Relaxed structures: MgHgSeTe

In MgHgSeTe, a fraction x of the Te atoms was replaced by S. Every composition used one cell of 8 atoms with 2 of these sites, and the atoms and the lattice relaxed.

MgHgSeTe (Cm), relaxed in PBE:
{"group": "Cm", "cell": {"a": 7.779, "b": 4.495, "c": 7.737, "beta": 109.55}, "sites": [["Hg", "2a", 0.4943, 0.5, 0.9828], ["Mg", "2a", 0.0078, 0.5, 0.5237], ["Se", "2a", 0.3699, 0.5, 0.6096], ["Te", "2a", 0.378, 0, 0.1338]]}
